MgAl2TiO6 (R-3)

MgAl2TiO6 was modelled from MgLa2TiO6 (R-3) by replacing La by Al.

Method
We optimised the atoms and lattice with plane-wave PBEsol in VASP, keeping the symmetry. We then ran the hybrid HSEsol (VASP) on the result.

Computing times, on virtual CPUs of a shared server
Method | k-points | One run
PBEsol (VASP) | 6×6×6 | 1.9 min on 1 CPU
HSEsol (VASP) | 3×3×3 | 5 min on 2 CPUs
One run is the wall time to compute the 10-atom cell from scratch, at fixed geometry with those k-points, plus any analysis of its bands, orbitals and charges, which differs between methods.

An atom moved by 0.8 Å as the cell relaxed, so its bonds may not be those that it was built with. A static permittivity above about 25 can be sensitive to the pseudopotential for Ti. Programs then differ by 10 to 40%, and two that agree can share an error.

Properties
Property | PBEsol | HSEsol
Band gap (eV) | 3.20 | 4.90
Formation energy (eV/atom) | −3.009 | n/a
Volume per atom (Å³) | 9.92 | n/a
Mean static permittivity | 29.0 | n/a
Long-wavelength refractive index | 2.08 | n/a
Highest TO phonon at Γ (cm⁻¹) | 754 | n/a

In PBEsol the gap is indirect; the valence edge is mainly O p; the conduction edge is mainly Ti d.

Stability
At 0 K, PBEsol finds no imaginary vibration at the zone centre.

Structure
The crystal is trigonal (R-3). Its primitive cell in extended XYZ format, in Å:
10
Lattice="2.488 1.4365 4.6275 -2.488 1.4365 4.6275 0 -2.8729 4.6275" pbc="T T T"
O 0.991 1.491 5.901
O -1.787 0.113 5.901
O 0.795 -1.604 5.901
O -0.991 -1.491 7.981
O -0.795 1.604 7.981
O 1.787 -0.113 7.981
Mg 0 0 6.941
Ti 0 0 0
Al 0 0 11.226
Al 0 0 2.657

Mg has 6 O at 2.07 Å; Ti has 6 O at 1.97 Å; Al has 6 O at 1.84 to 2.04 Å.